Relaxed structures: SrAuSi

One point defect at a time was put into SrAuSi: Si vacancy; Au vacancy; Si-on-Au antisite. The perfect cell has 24 atoms. Its lattice was held, and the atoms relaxed.

SrAuSi (P63/mmc), relaxed in PBEsol:
{"group": "P6_3/mmc", "cell": {"a": 4.247, "c": 9.192}, "sites": [["Au", "2d", "1/3", "2/3", 0.75], ["Si", "2c", "1/3", "2/3", 0.25], ["Sr", "2a", 0, 0, 0]]}

A neutral Si vacancy in SrAuSi (P63/mmc), 24-atom cell, relaxed in r2SCAN:
{"group": "P-6m2", "cell": {"a": 8.545, "c": 9.325}, "sites": [["Au", "1d", "1/3", "2/3", 0.5], ["Au", "1e", "2/3", "1/3", 0], ["Au", "3j", 0.1671, 0.3342, 0], ["Au", "3k", 0.3121, 0.156, 0.5], ["Si", "1c", "1/3", "2/3", 0], ["Si", "3j", 0.3356, 0.1678, 0], ["Si", "3k", 0.1703, 0.3405, 0.5], ["Sr", "2g", 0, 0, 0.2423], ["Sr", "6n", 0.0008, 0.5004, 0.2534]]}

A neutral Si vacancy in SrAuSi (P63/mmc), 24-atom cell, relaxed in PBEsol:
{"group": "P-6m2", "cell": {"a": 8.494, "c": 9.192}, "sites": [["Au", "1a", 0, 0, 0], ["Au", "1f", "2/3", "1/3", 0.5], ["Au", "3j", 0.5004, 0.0007, 0], ["Au", "3k", 0.1758, 0.3517, 0.5], ["Si", "1e", "2/3", "1/3", 0], ["Si", "3j", 0.1656, 0.3312, 0], ["Si", "3k", 0.5031, 0.0063, 0.5], ["Sr", "2h", "1/3", "2/3", 0.2428], ["Sr", "6n", 0.3335, 0.1667, 0.2536]]}

A neutral Au vacancy in SrAuSi (P63/mmc), 24-atom cell, relaxed in r2SCAN:
{"group": "P-6m2", "cell": {"a": 8.545, "c": 9.325}, "sites": [["Au", "1d", "1/3", "2/3", 0.5], ["Au", "3j", 0.1687, 0.3373, 0], ["Au", "3k", 0.3341, 0.167, 0.5], ["Si", "1c", "1/3", "2/3", 0], ["Si", "1f", "2/3", "1/3", 0.5], ["Si", "3j", 0.3089, 0.1545, 0], ["Si", "3k", 0.1677, 0.3355, 0.5], ["Sr", "2g", 0, 0, 0.257], ["Sr", "6n", 0.5009, 0.0017, 0.2461]]}

A neutral Au vacancy in SrAuSi (P63/mmc), 24-atom cell, relaxed in PBEsol:
{"group": "P-6m2", "cell": {"a": 8.494, "c": 9.192}, "sites": [["Au", "1d", "1/3", "2/3", 0.5], ["Au", "3j", 0.1686, 0.3371, 0], ["Au", "3k", 0.3338, 0.1669, 0.5], ["Si", "1c", "1/3", "2/3", 0], ["Si", "1f", "2/3", "1/3", 0.5], ["Si", "3j", 0.3144, 0.1572, 0], ["Si", "3k", 0.1677, 0.3354, 0.5], ["Sr", "2g", 0, 0, 0.2551], ["Sr", "6n", 0.5016, 0.0032, 0.2453]]}

A neutral Si-on-Au antisite in SrAuSi (P63/mmc), 24-atom cell, relaxed in r2SCAN:
{"group": "P-6m2", "cell": {"a": 8.545, "c": 9.325}, "sites": [["Au", "1f", "2/3", "1/3", 0.5], ["Au", "3j", 0.5002, 0.0005, 0], ["Au", "3k", 0.1671, 0.3342, 0.5], ["Si", "1a", 0, 0, 0], ["Si", "1b", 0, 0, 0.5], ["Si", "1e", "2/3", "1/3", 0], ["Si", "3j", 0.1618, 0.3235, 0], ["Si", "3k", 0, 0.5, 0.5], ["Sr", "2h", "1/3", "2/3", 0.2507], ["Sr", "6n", 0.3341, 0.1671, 0.2545]]}

A neutral Si-on-Au antisite in SrAuSi (P63/mmc), 24-atom cell, relaxed in PBEsol:
{"group": "P-6m2", "cell": {"a": 8.494, "c": 9.192}, "sites": [["Au", "1d", "1/3", "2/3", 0.5], ["Au", "3j", 0.1668, 0.3337, 0], ["Au", "3k", 0.3324, 0.1662, 0.5], ["Si", "1c", "1/3", "2/3", 0], ["Si", "1e", "2/3", "1/3", 0], ["Si", "1f", "2/3", "1/3", 0.5], ["Si", "3j", 0.3417, 0.1709, 0], ["Si", "3k", 0.1668, 0.3336, 0.5], ["Sr", "2g", 0, 0, 0.2505], ["Sr", "6n", 0.0003, 0.5001, 0.2539]]}
